Relaxed structures: GaAlO3

The amount of N in GaAlO3 was varied, by putting it in place of one O atom (next to 1 Al and 2 Ga) in cells of 30, 20 and 10 atoms. In each cell the atoms and the lattice relaxed.

GaAlO3 (P21), relaxed in PBEsol (VASP):
{"group": "P2_1", "cell": {"a": 5.616, "b": 5.009, "c": 5.672, "beta": 119.52}, "sites": [["Al", "2a", 0.0079, 0.9288, 0.3404], ["Ga", "2a", 0.3231, 0.4278, 0.3227], ["O", "2a", 0.0905, 0.5874, 0.4369], ["O", "2a", 0.2215, 0.508, 0.9854], ["O", "2a", 0.3351, 0.0758, 0.4352]]}

N substituting for O (next to 1 Al and 2 Ga) in GaAlO3 (P21), 5.56% N, spin-polarized, relaxed in PBEsol (VASP):
30
Lattice="5.6591 5.0433 0.0023 2.8108 -5.0245 -4.9039 -2.8386 5.0511 -4.9466" pbc="T T T"
Ga 0.885 2.188 -8.256
Al 4.655 4.656 -8.186
N 0.623 0.408 -7.687
O 4.88 2.945 -7.709
O 2.145 -2.139 -7.056
O 2.159 2.955 -7.087
O 3.523 5.517 -7.091
O 3.563 0.448 -7.044
Al 3.705 2.169 -6.598
Al 3.728 7.235 -6.623
Ga 1.915 -0.356 -6.524
Ga 1.899 4.706 -6.512
O 4.091 -2.435 -4.976
O 4.094 2.576 -4.994
O 4.091 7.609 -5.004
O 7.17 0.011 -4.857
O 1.577 0.054 -4.845
O 1.518 5.082 -4.844
Ga 3.733 2.167 -3.328
Ga 3.725 7.208 -3.334
Al 1.923 -0.336 -3.228
Al 1.925 4.688 -3.241
O 3.489 0.41 -2.751
O 2.106 2.973 -2.766
O 3.506 5.43 -2.803
O 2.097 -2.04 -2.741
O 4.999 2.919 -2.161
O 0.729 0.457 -2.146
Al 0.914 2.175 -1.682
Ga 4.757 4.688 -1.628

N substituting for O (next to 1 Al and 2 Ga) in GaAlO3 (P21), 8.33% N, spin-polarized, relaxed in PBEsol (VASP):
20
Lattice="2.8541 -0.0204 4.9266 -5.6744 5.0539 -0.0404 -5.6826 -5.0633 0.006" pbc="T T T"
O -1.25 -0.024 0.041
O -6.961 0.04 0.076
Ga -4.771 -2.887 1.598
Ga -4.77 2.142 1.576
Al -6.565 -0.359 1.682
Al -0.964 -0.421 1.668
O -4.991 0.377 2.146
N 0.657 0.39 2.146
O -6.42 2.923 2.109
O -6.4 -2.068 2.163
O -2.112 0.435 2.745
O -3.481 2.878 2.729
O -3.484 -2.123 2.76
O -7.751 0.429 2.774
Al -1.908 2.156 3.208
Ga -3.714 4.663 3.235
Al -1.935 -2.899 3.253
Ga -3.738 -0.367 3.333
O -1.545 2.51 4.832
O -1.565 -2.462 4.858

N substituting for O (next to 1 Al and 2 Ga) in GaAlO3 (P21), 16.7% N, spin-polarized, relaxed in PBEsol (VASP):
10
Lattice="-0.0083 -5.1077 0.0521 -5.7437 -0.0093 -0.0306 2.8455 0.0552 -4.8879" pbc="T T T"
O 1.601 0.032 -4.825
Ga -1.994 -2.884 -3.274
Al -3.836 -0.376 -3.231
N -2.22 -4.672 -2.705
O -3.649 -2.084 -2.738
O -0.66 -2.127 -2.158
O 0.74 -4.623 -2.081
Al 0.89 -2.887 -1.652
Ga -0.899 -0.348 -1.635
O -4.501 -2.503 -0.06
